Relaxed structures: Rb2Ni3S4

One point defect at a time was put into Rb2Ni3S4: S vacancy; S-on-Ni antisite (site 2 of 2). The perfect cell has 36 atoms. Its lattice was held, and the atoms relaxed.

Rb2Ni3S4 (Fmmm), relaxed in HSE06:
{"group": "Fmmm", "cell": {"a": 5.903, "b": 9.952, "c": 14.059}, "sites": [["Ni", "4a", 0, 0, 0], ["Ni", "8e", 0.25, 0.25, 0], ["Rb", "8i", 0, 0, 0.3382], ["S", "16m", 0, 0.1679, 0.1018]]}

Rb2Ni3S4 (Fmmm), relaxed in r2SCAN+rVV10:
{"group": "Fmmm", "cell": {"a": 5.828, "b": 9.895, "c": 13.467}, "sites": [["Ni", "4a", 0, 0, 0], ["Ni", "8e", 0.25, 0.25, 0], ["Rb", "8i", 0, 0, 0.3373], ["S", "16m", 0, 0.1677, 0.1066]]}

A neutral S vacancy in Rb2Ni3S4 (Fmmm), 36-atom cell, relaxed in HSE06:
35
Lattice="0 9.9524 0 5.9035 -4.9762 7.0295 5.9035 -4.9762 -7.0295" pbc="T T T"
S 5.855 -3.318 -5.559
S 5.72 3.198 -5.614
Rb 5.914 -0.017 -4.741
Rb 8.855 0.059 -2.291
Rb 5.865 4.954 -2.301
Rb 2.952 -0.054 -2.197
S 8.855 -3.281 -1.593
S 8.855 -6.624 -1.431
S 5.878 -1.656 -1.441
S 5.94 1.666 -1.369
S 2.952 3.267 -1.382
S 2.952 6.65 -1.374
Ni 8.855 -4.843 -0.158
Ni 7.458 -2.521 -0.182
Ni 10.253 -2.521 -0.182
Ni 10.312 -7.385 0.038
Ni 4.475 -2.512 0.032
Ni 5.975 -0.032 0.034
Ni 11.735 -0.032 0.034
Ni 1.459 2.463 0.049
Ni 4.445 2.463 0.049
Ni 7.398 2.568 0.038
Ni 2.952 4.96 0.038
Ni 1.428 7.44 0.032
S 8.855 -6.387 1.429
S 6.087 -1.778 1.415
S 5.952 1.658 1.471
S 2.952 3.282 1.468
S 2.952 6.648 1.463
Rb 8.855 0.041 2.22
Rb 2.952 -0.042 2.271
Rb 5.892 4.959 2.288
Rb 5.942 -0.022 4.728
S 5.929 3.321 5.589
S 5.867 -3.31 5.66

A neutral S vacancy in Rb2Ni3S4 (Fmmm), 36-atom cell, relaxed in PBEsol:
35
Lattice="0 9.8561 0 5.8079 -4.928 6.8032 5.8079 -4.928 -6.8032" pbc="T T T"
S 5.768 -3.286 -5.357
S 5.65 3.185 -5.376
Rb 5.818 -0.011 -4.634
Rb 8.712 0.048 -2.186
Rb 5.769 4.902 -2.195
Rb 2.904 -0.031 -2.111
S 8.712 -3.261 -1.487
S 8.712 -6.567 -1.425
S 5.781 -1.637 -1.432
S 5.84 1.642 -1.366
S 2.904 3.249 -1.384
S 2.904 6.591 -1.367
Ni 7.308 -2.48 -0.15
Ni 10.115 -2.48 -0.15
Ni 8.712 -4.841 -0.122
Ni 10.143 -7.325 0.027
Ni 4.402 -2.481 0.025
Ni 5.87 -0.033 0.028
Ni 11.553 -0.033 0.028
Ni 1.437 2.446 0.035
Ni 4.371 2.446 0.035
Ni 7.281 2.531 0.027
Ni 2.904 4.919 0.026
Ni 1.406 7.375 0.025
S 8.712 -6.37 1.437
S 5.966 -1.743 1.427
S 5.848 1.642 1.446
S 2.904 3.258 1.445
S 2.904 6.585 1.44
Rb 8.712 0.041 2.133
Rb 2.904 -0.043 2.153
Rb 5.797 4.917 2.169
Rb 5.846 -0.026 4.608
S 5.776 -3.286 5.437
S 5.835 3.291 5.371

A neutral S vacancy in Rb2Ni3S4 (Fmmm), 36-atom cell, relaxed in r2SCAN:
35
Lattice="0 9.9345 0 5.8643 -4.9673 6.9031 5.8643 -4.9673 -6.9031" pbc="T T T"
S 5.701 3.208 -5.467
S 5.825 -3.312 -5.441
Rb 5.879 -0.013 -4.664
Rb 5.831 4.943 -2.261
Rb 2.932 -0.03 -2.176
Rb 8.796 0.042 -2.249
S 8.796 -3.284 -1.498
S 8.796 -6.625 -1.437
S 5.835 -1.649 -1.444
S 5.896 1.658 -1.379
S 2.932 3.273 -1.397
S 2.932 6.641 -1.381
Ni 7.38 -2.503 -0.158
Ni 10.212 -2.503 -0.158
Ni 8.796 -4.877 -0.134
Ni 10.244 -7.383 0.028
Ni 4.442 -2.502 0.025
Ni 5.927 -0.031 0.028
Ni 11.666 -0.031 0.028
Ni 1.451 2.464 0.035
Ni 4.413 2.464 0.035
Ni 7.349 2.551 0.028
Ni 2.932 4.957 0.028
Ni 1.422 7.432 0.025
S 8.796 -6.412 1.446
S 6.027 -1.759 1.436
S 5.903 1.655 1.462
S 2.932 3.282 1.458
S 2.932 6.636 1.456
Rb 2.932 -0.043 2.22
Rb 8.796 0.052 2.2
Rb 5.849 4.954 2.239
Rb 5.897 -0.024 4.642
S 5.833 -3.309 5.524
S 5.894 3.318 5.459

A neutral S vacancy in Rb2Ni3S4 (Fmmm), 36-atom cell, relaxed in r2SCAN+rVV10:
35
Lattice="0 9.8952 0 5.8276 -4.9476 6.7333 5.8276 -4.9476 -6.7333" pbc="T T T"
S 5.79 -3.297 -5.269
S 5.666 3.195 -5.291
Rb 5.842 -0.01 -4.536
Rb 2.914 -0.015 -2.152
Rb 8.741 0.04 -2.199
Rb 5.798 4.922 -2.214
S 8.741 -3.272 -1.499
S 8.741 -6.595 -1.437
S 5.803 -1.645 -1.442
S 5.86 1.648 -1.382
S 2.914 3.26 -1.405
S 2.914 6.618 -1.387
Ni 8.741 -4.855 -0.127
Ni 7.339 -2.495 -0.147
Ni 10.144 -2.495 -0.147
Ni 10.18 -7.355 0.029
Ni 4.415 -2.492 0.026
Ni 5.889 -0.032 0.03
Ni 11.594 -0.032 0.03
Ni 1.442 2.454 0.033
Ni 4.385 2.454 0.033
Ni 7.303 2.54 0.029
Ni 2.914 4.937 0.023
Ni 1.413 7.403 0.026
S 8.741 -6.39 1.447
S 5.99 -1.753 1.442
S 5.865 1.651 1.465
S 2.914 3.27 1.457
S 2.914 6.607 1.455
Rb 2.914 -0.045 2.17
Rb 8.741 0.047 2.174
Rb 5.813 4.938 2.197
Rb 5.857 -0.025 4.52
S 5.852 3.302 5.291
S 5.795 -3.299 5.351

A neutral S-on-Ni antisite (site 2 of 2) in Rb2Ni3S4 (Fmmm), 36-atom cell, relaxed in HSE06:
{"group": "C2/m", "cell": {"a": 15.442, "b": 14.059, "c": 9.952, "beta": 130.13}, "sites": [["Ni", "2a", 0, 0, 0], ["Ni", "2b", 0, 0.5, 0], ["Ni", "2d", 0, 0.5, 0.5], ["Ni", "4i", 0.1229, 0.5, 0.874], ["Ni", "4i", 0.135, 0, 0.3743], ["Ni", "4i", 0.2402, 0.5, 0.2477], ["Ni", "4i", 0.2485, 0.5, 0.7548], ["Rb", "8j", 0.1206, 0.335, 0.3749], ["Rb", "8j", 0.1231, 0.1552, 0.8609], ["S", "2c", 0, 0, 0.5], ["S", "8j", 0.1224, 0.3976, 0.0396], ["S", "8j", 0.1231, 0.3976, 0.7074], ["S", "8j", 0.1271, 0.1022, 0.2009], ["S", "8j", 0.141, 0.105, 0.5452]]}

A neutral S-on-Ni antisite (site 2 of 2) in Rb2Ni3S4 (Fmmm), 36-atom cell, relaxed in PBEsol:
{"group": "C2/m", "cell": {"a": 15.234, "b": 13.606, "c": 9.856, "beta": 130.31}, "sites": [["Ni", "2a", 0, 0, 0], ["Ni", "2b", 0, 0.5, 0], ["Ni", "2d", 0, 0.5, 0.5], ["Ni", "4i", 0.123, 0.5, 0.8748], ["Ni", "4i", 0.1371, 0, 0.3743], ["Ni", "4i", 0.238, 0.5, 0.2476], ["Ni", "4i", 0.2483, 0.5, 0.756], ["Rb", "8j", 0.1201, 0.3375, 0.3754], ["Rb", "8j", 0.1222, 0.1528, 0.8576], ["S", "2c", 0, 0, 0.5], ["S", "8j", 0.122, 0.3945, 0.0392], ["S", "8j", 0.1228, 0.3949, 0.708], ["S", "8j", 0.1276, 0.1051, 0.2003], ["S", "8j", 0.1438, 0.1077, 0.5452]]}

A neutral S-on-Ni antisite (site 2 of 2) in Rb2Ni3S4 (Fmmm), 36-atom cell, relaxed in r2SCAN:
{"group": "C2/m", "cell": {"a": 15.371, "b": 13.806, "c": 9.935, "beta": 130.27}, "sites": [["Ni", "2a", 0, 0, 0], ["Ni", "2b", 0, 0.5, 0], ["Ni", "2d", 0, 0.5, 0.5], ["Ni", "4i", 0.123, 0.5, 0.8742], ["Ni", "4i", 0.137, 0, 0.3747], ["Ni", "4i", 0.2381, 0.5, 0.2471], ["Ni", "4i", 0.2484, 0.5, 0.7555], ["Rb", "8j", 0.1198, 0.335, 0.3745], ["Rb", "8j", 0.1218, 0.1545, 0.8582], ["S", "2c", 0, 0, 0.5], ["S", "8j", 0.1219, 0.3955, 0.0386], ["S", "8j", 0.123, 0.3956, 0.7077], ["S", "8j", 0.1274, 0.1043, 0.2003], ["S", "8j", 0.1439, 0.1071, 0.5458]]}

A neutral S-on-Ni antisite (site 2 of 2) in Rb2Ni3S4 (Fmmm), 36-atom cell, relaxed in r2SCAN+rVV10:
{"group": "C2/m", "cell": {"a": 15.289, "b": 13.467, "c": 9.895, "beta": 130.33}, "sites": [["Ni", "2a", 0, 0, 0], ["Ni", "2b", 0, 0.5, 0], ["Ni", "2d", 0, 0.5, 0.5], ["Ni", "4i", 0.1229, 0.5, 0.8735], ["Ni", "4i", 0.1369, 0, 0.3756], ["Ni", "4i", 0.2381, 0.5, 0.246], ["Ni", "4i", 0.2488, 0.5, 0.755], ["Rb", "8j", 0.12, 0.3349, 0.374], ["Rb", "8j", 0.1217, 0.1561, 0.8591], ["S", "2c", 0, 0, 0.5], ["S", "8j", 0.1217, 0.3925, 0.0377], ["S", "8j", 0.1234, 0.3927, 0.7074], ["S", "8j", 0.1271, 0.1071, 0.2011], ["S", "8j", 0.1438, 0.1101, 0.5472]]}
